RuCoTiSi6 (I4mm)

RuCoTiSi6 was modelled from RuCoNiSi6 (I4mm; itself made from NiSi2 by substitution) by replacing Ni by Pt, then replacing Pt by Ti.

Method
Structure relaxed by PBEsol in the program GPAW. Relaxed separately: the machine-learned potential PET-OMat-S.

Computing times, on virtual CPUs of a shared server
Method | k-points | One run
PBEsol (GPAW) | 9×9×9 | 7.9 min on 8 CPUs
PET-OMat-S | n/a | under 1 s on 1 CPU
One run is the wall time to compute the 9-atom cell from scratch, at fixed geometry with those k-points, plus any analysis of its bands, orbitals and charges, which differs between methods.

The cell's proportions changed by 25% as it relaxed. A machine-learned potential finds that this structure, once disturbed, distorts and gains at least 30 meV per atom. The density of states is a broadened average over interpolated bands, and can be 20% or more from the value at the Fermi level itself. The properties listed below are for a state with no moment on Co.

Structure
The crystal is tetragonal (I4mm). Its primitive cell in fractional coordinates:
a, b, c = 10.558, 10.558, 10.558 Å; α, β, γ = 160.58°, 160.58°, 27.59°
Si 0.9227 0.4227 0.5
Si 0.735 0.235 0.5
Si 0.235 0.735 0.5
Si 0.0918 0.5918 0.5
Si 0.5918 0.0918 0.5
Si 0.4227 0.9227 0.5
Co 0.6611 0.6611 0
Ti 0.3298 0.3298 0
Ru 0.01 0.01 0

Stability
At 0 K, PET-OMat-S finds no imaginary vibration at the zone centre.

Properties
Property | Method and value
Formation energy (eV/atom) | PBEsol gives −0.414, PET-OMat-S gives −0.338
Volume per atom (Å³) | PBEsol gives 14.44, PET-OMat-S gives 14.76
Bulk modulus (GPa) | PET-OMat-S gives 144
Density of states at E_F (states/eV per atom) | PBEsol gives 0.44

It has no band gap in PBEsol.